Computed properties of In2Ga2ScAlN6 (P1)

In2Ga2ScAlN6 was derived from InGaAlN3 (P21; itself made from YGa2N3 by substitution) by replacing 50% of the Al by Sc in an ordered pattern.

Method
Structure relaxed by LDA in the program VASP. Also run on that structure: G0W0@PBE (VASP). Relaxed separately: the machine-learned potential PET-OMat-S+D3(BJ).

Computing times, on virtual CPUs of a shared server
Method | k-points | One run
LDA (VASP) | 6×5×6 | not given
r2SCAN (GPAW) | 6×5×6 | 23 min on 8 CPUs
B3LYP (VASP) | 3×3×3 | not given
G0W0@PBE (VASP) | 3×2×3 | not given
PET-OMat-S+D3(BJ) | n/a | under 1 s on 1 CPU
One run is the wall time to compute the 12-atom cell from scratch, at fixed geometry with those k-points, plus any analysis of its bands, orbitals and charges, which differs between methods.

The G0W0@PBE gap is rough, as its k-mesh is coarse.

Properties
Property | Method and value
Band gap (eV) | LDA gives 1.95, G0W0@PBE gives 2.99
Formation energy (eV/atom) | LDA gives −0.923, PET-OMat-S+D3(BJ) gives −0.748
Volume per atom (Å³) | LDA gives 12.60, PET-OMat-S+D3(BJ) gives 13.03
Bulk modulus (GPa) | PET-OMat-S+D3(BJ) gives 154

In LDA the gap is indirect; the valence edge is mainly N p.

Stability
At 0 K, PET-OMat-S+D3(BJ) finds no imaginary vibration in a supercell of 24 atoms. Its LDA energy of mixing from InGaAlN3 and InGaScN3 in the P21 structure is +13 meV/atom.

Structure
The crystal is triclinic, P1 (No. 1), with a = 5.306 Å, b = 5.728 Å, c = 5.739 Å, α = 60.1°, β = 89.8°, γ = 90.0°. Its sites are N (0.859, 0.326, 0.640), (0.882, 0.972, 0.369), (0.356, 0.650, 0.356), (0.346, 0.027, 0.658), (0.895, 0.698, 0.995), (0.394, 0.326, 0.983); Sc (0.488, 0.994, 0.342); Al (0.993, 0.006, 0.666); Ga (0.491, 0.334, 0.657), (0.992, 0.660, 0.341); In (0.490, 0.678, 0.996), (0.988, 0.329, 0.996).